Computed properties of Y5Sc4Rh4 (I4/m)

The starting structure is a calculated one from the Alexandria database (agm005711607).

r2SCAN: meta-GGA DFT (our DFT code), gave the structure
HSE06: hybrid DFT (our DFT code), at the r2SCAN geometry
PBEsol: plane-wave DFT (our DFT code), relaxed for itself
PET-MAD-S 1.6: machine-learned potential, relaxed for itself

Computing times, on virtual CPUs of a shared AMD EPYC server
Method | k-points | One run
r2SCAN (our DFT code) | 9×9×9 | 2.2 min on 6 CPUs
r2SCAN (VASP) | 9×9×9 | not given
PBEsol (our DFT code) | 9×9×9 | 2 min on 2 CPUs
r2SCAN (our DFT code, second run) | 9×9×9 | 2.7 min on 2 CPUs
HSE06 (our DFT code) | 9×9×9 | 2.4 min on 16 CPUs
PET-MAD-S 1.6 | n/a | under 1 s on 1 CPU
One run is the wall time to compute the 13-atom cell from scratch, at fixed geometry with those k-points, plus any analysis of its bands, orbitals and charges, which differs between methods.

HSE06 tends to make a metal's bands too wide and its moments too large, so a GGA is often nearer to measurement. The density of states is a broadened average over interpolated bands, and can be 20% or more from the value at the Fermi level itself.

The crystal is tetragonal, I4/m (No. 87), with a = 11.955 Å, c = 4.155 Å. Its sites are Sc 8h (0.4068, 0.1079, 0); Y 2a (0, 0, 0), 8h (0.3101, 0.3699, 0); Rh 8h (0.0757, 0.2577, 0).

At 0 K, PBEsol finds no imaginary vibration at the zone centre.

Property | r2SCAN | HSE06 | PBEsol | PET-MAD-S 1.6
Formation energy (eV/atom) | −0.637 | n/a | −0.572 | −0.646
Volume per atom (Å³) | 22.84 | n/a | 21.98 | 22.69
Bulk modulus (GPa) | n/a | n/a | 80 | 70
Density of states within 0.4 eV of E_F (states/eV per atom) | 0.94 | 0.71 | 1.07 | n/a
Shear modulus (GPa) | n/a | n/a | 16 | 22
Debye temperature from elasticity (K) | n/a | n/a | 198 | 231
Highest phonon at Γ (cm⁻¹) | n/a | n/a | 250 | 248

It has no band gap in r2SCAN. It has none in HSE06 either.